Ag4CuNiSn2 (Pm)

The starting structure is that of Ag3Sn (Pmmn), with 1/6 of the Ag replaced by Cu and 1/6 of the Ag replaced by Ni in one ordered arrangement.

PBEsol: plane-wave DFT (VASP), gave the structure
PET-OMat-S: machine-learned potential, relaxed for itself

Computing times, on virtual CPUs of a shared server
Method | k-points | One run
PBEsol (VASP) | 7×8×6 | 2.3 min on 6 CPUs
PET-OMat-S | n/a | under 1 s on 1 CPU
One run is the wall time to compute the 8-atom cell from scratch, at fixed geometry with those k-points, plus any analysis of its bands, orbitals and charges, which differs between methods.

The density of states is a broadened average over interpolated bands, and can be 20% or more from the value at the Fermi level itself. The properties listed below are for a state with no moment on Ni.

{"space_group": "Pm (No. 6)", "abc_angstrom": [4.955, 4.547, 5.856], "angles": [90, 90.62, 90], "sites": [["Ni", "1a", 0.1805, 0, 0.7423], ["Cu", "1a", 0.1633, 0, 0.2542], ["Ag", "1b", 0.3188, 0.5, 0.0081], ["Ag", "1a", 0.6783, 0, 0.496], ["Ag", "1b", 0.838, 0.5, 0.2481], ["Ag", "1b", 0.8401, 0.5, 0.7524], ["Sn", "1a", 0.666, 0, 0.9884], ["Sn", "1b", 0.3151, 0.5, 0.5105]]}

Method | Formation energy (eV/atom) | Volume per atom (Å³) | Bulk modulus (GPa) | Density of states at E_F (states/eV per atom)
PBEsol | 0.012 | 16.49 | n/a | 0.36
PET-OMat-S | 0.043 | 17.51 | 82 | n/a

It has no band gap in PBEsol.

At 0 K, PET-OMat-S finds no imaginary vibration in a supercell of 64 atoms.